Computed properties of BaMgAuGa2 (Imm2)

The starting structure is a calculated one from the Alexandria database (agm005004402).

Method
We optimised the atoms and lattice with plane-wave r2SCAN in our DFT code, keeping the symmetry. For comparison we relaxed it with PBEsol (our DFT code).

Computing times, on virtual CPUs of a shared AMD EPYC server
Method | k-points | One run
r2SCAN (our DFT code) | 8×8×8 | 70 s on 1 CPU
PBEsol (our DFT code) | 8×8×8 | 47 s on 1 CPU
r2SCAN+SOC (our DFT code) | 8×8×8 | 3.3 min on 8 CPUs
HSE06 (our DFT code) | 7×7×7 | 70 s on 4 CPUs
One run is the wall time to compute the 5-atom cell from scratch, at fixed geometry with those k-points, plus any analysis of its bands, orbitals and charges, which differs between methods.

The plasma energy is the unscreened one, from the bands' slopes on the Fermi surface, which was sampled on a fine grid of its own, and not on the k-mesh. It is not the plasmon's energy, which is shifted by transitions between bands. Among metals that have been measured, Drude fits to optical data mostly come within 10% of such values for simple and noble metals. They are up to about 40% lower for transition metals and their compounds, and lower still for strongly correlated ones. The mean over directions is a root mean square. Spin-orbit coupling can matter with Au: in tests on metals with 5d elements, it lowered the plasma energy by 5% typically and 17% at most. The resistivity is only the part that phonons cause in a perfect, ordered crystal, by the Boltzmann equation with harmonic phonons and no thermal expansion. In tests, half of 74 compounds measured 1.1 to 2 times r2SCAN's value, or 1.2 to 2.1 times PBEsol's, in part from their defects. A quarter measured more, carbides often several times as much, and a few about a third less than was computed. Spin-orbit coupling is left out, and can matter with Au: in tests with Ta, W, Re, Ir and Pt, leaving it out put the resistivity 4 to 36% low. The mean over directions is the inverse of the mean conductivity, and is near a polycrystal's value.

Structure
The crystal is orthorhombic, Imm2 (No. 44), with a = 4.462 Å, b = 4.623 Å, c = 11.457 Å. Its sites are Mg 2b (1/2, 0, 0.2461); Ga 2a (0, 0, 0.6149), 2b (0, 1/2, 0.2468); Ba 2a (0, 0, 0.9984); Au 2a (0, 0, 0.3802).

Properties
Property | Method and value
Formation energy (eV/atom) | r2SCAN gives −0.563, PBEsol gives −0.526
Volume per atom (Å³) | r2SCAN gives 23.63, PBEsol gives 23.01
Resistivity from phonons at 300 K (mean over directions), in μΩ cm | r2SCAN gives 30.8, PBEsol gives 29.2
Drude plasma energy (mean over directions), in eV | r2SCAN gives 4.36, PBEsol gives 4.32

It has no band gap in r2SCAN. It has none in HSE06 either. VdW-DF2 in the program VASP disagrees on the volume per atom, giving 26.88 Å³.

Stability
At 0 K, r2SCAN finds no imaginary vibration in a supercell of 135 atoms.